Relaxed structures: ZnSnAsSb

In ZnSnAsSb, a fraction x of the Sn atoms was replaced by Pb. Every composition used one cell of 8 atoms with 2 of these sites, and the atoms and the lattice relaxed.

ZnSnAsSb (I212121), relaxed in r2SCAN (VASP):
{"group": "I2_12_12_1", "cell": {"a": 6.084, "b": 6.095, "c": 12.243}, "sites": [["As", "4b", 0.25, 0.0181, 0], ["Sb", "4a", 0.2178, 0.5, 0.25], ["Sn", "4c", 0, 0.25, 0.6192], ["Zn", "4c", 0, 0.25, 0.1128]]}

ZnSnAsSb (I212121), relaxed in PBEsol (VASP):
{"group": "I2_12_12_1", "cell": {"a": 6.052, "b": 6.064, "c": 12.204}, "sites": [["As", "4b", 0.25, 0.0198, 0], ["Sb", "4a", 0.2148, 0.5, 0.25], ["Sn", "4c", 0, 0.25, 0.6196], ["Zn", "4c", 0, 0.25, 0.1122]]}

ZnSnAsSb (I212121), relaxed in vdW-DF2 (VASP):
{"group": "I2_12_12_1", "cell": {"a": 6.356, "b": 6.361, "c": 12.822}, "sites": [["As", "4b", 0.25, 0.0185, 0], ["Sb", "4a", 0.2187, 0.5, 0.25], ["Sn", "4c", 0, 0.25, 0.6195], ["Zn", "4c", 0, 0.25, 0.1134]]}

ZnSnAsSb (I212121), relaxed in LDA (SIESTA):
{"group": "I2_12_12_1", "cell": {"a": 6.011, "b": 6.017, "c": 12.128}, "sites": [["As", "4b", 0.25, 0.0224, 0], ["Sb", "4a", 0.2138, 0.5, 0.25], ["Sn", "4c", 0, 0.25, 0.6194], ["Zn", "4c", 0, 0.25, 0.1126]]}

Zn2SnPbAs2Sb2 (C2), relaxed in PBEsol (VASP):
{"group": "C2", "cell": {"a": 8.578, "b": 12.361, "c": 6.084, "beta": 134.75}, "sites": [["As", "4c", 0.225, 0.2522, 0.9697], ["Pb", "2b", 0, 0.6284, 0.5], ["Sb", "4c", 0.2409, 0.997, 0.5346], ["Sn", "2a", 0, 0.8697, 0], ["Zn", "2a", 0, 0.3627, 0], ["Zn", "2b", 0, 0.1407, 0.5]]}

Zn2SnPbAs2Sb2 (C2), relaxed in vdW-DF2 (VASP):
{"group": "C2", "cell": {"a": 9.011, "b": 13.012, "c": 6.397, "beta": 134.76}, "sites": [["As", "4c", 0.2433, 0.4976, 0.9686], ["Pb", "2b", 0, 0.1211, 0.5], ["Sb", "4c", 0.2101, 0.7534, 0.4697], ["Sn", "2a", 0, 0.3804, 0], ["Zn", "2a", 0, 0.8863, 0], ["Zn", "2b", 0, 0.6101, 0.5]]}

Zn2SnPbAs2Sb2 (C2), relaxed in LDA (SIESTA):
{"group": "C2", "cell": {"a": 8.521, "b": 12.279, "c": 6.044, "beta": 134.8}, "sites": [["As", "4c", 0.2443, 0.4977, 0.9663], ["Pb", "2b", 0, 0.1208, 0.5], ["Sb", "4c", 0.2058, 0.753, 0.4643], ["Sn", "2a", 0, 0.3804, 0], ["Zn", "2a", 0, 0.8871, 0], ["Zn", "2b", 0, 0.6103, 0.5]]}

ZnPbAsSb (I212121), relaxed in PBEsol (VASP):
{"group": "I2_12_12_1", "cell": {"a": 6.123, "b": 6.124, "c": 12.497}, "sites": [["As", "4b", 0.25, 0.03, 0], ["Pb", "4c", 0, 0.25, 0.622], ["Sb", "4a", 0.1978, 0.5, 0.25], ["Zn", "4c", 0, 0.25, 0.1097]]}

ZnPbAsSb (I212121), relaxed in vdW-DF2 (VASP):
{"group": "I2_12_12_1", "cell": {"a": 6.445, "b": 6.45, "c": 13.157}, "sites": [["As", "4a", 0.2191, 0, 0.75], ["Pb", "4c", 0, 0.25, 0.1285], ["Sb", "4b", 0.25, 0.4512, 0.5], ["Zn", "4c", 0, 0.25, 0.6396]]}

ZnPbAsSb (I212121), relaxed in LDA (SIESTA):
{"group": "I2_12_12_1", "cell": {"a": 6.075, "b": 6.087, "c": 12.409}, "sites": [["As", "4a", 0.2166, 0, 0.75], ["Pb", "4c", 0, 0.25, 0.1288], ["Sb", "4b", 0.25, 0.4477, 0.5], ["Zn", "4c", 0, 0.25, 0.6394]]}
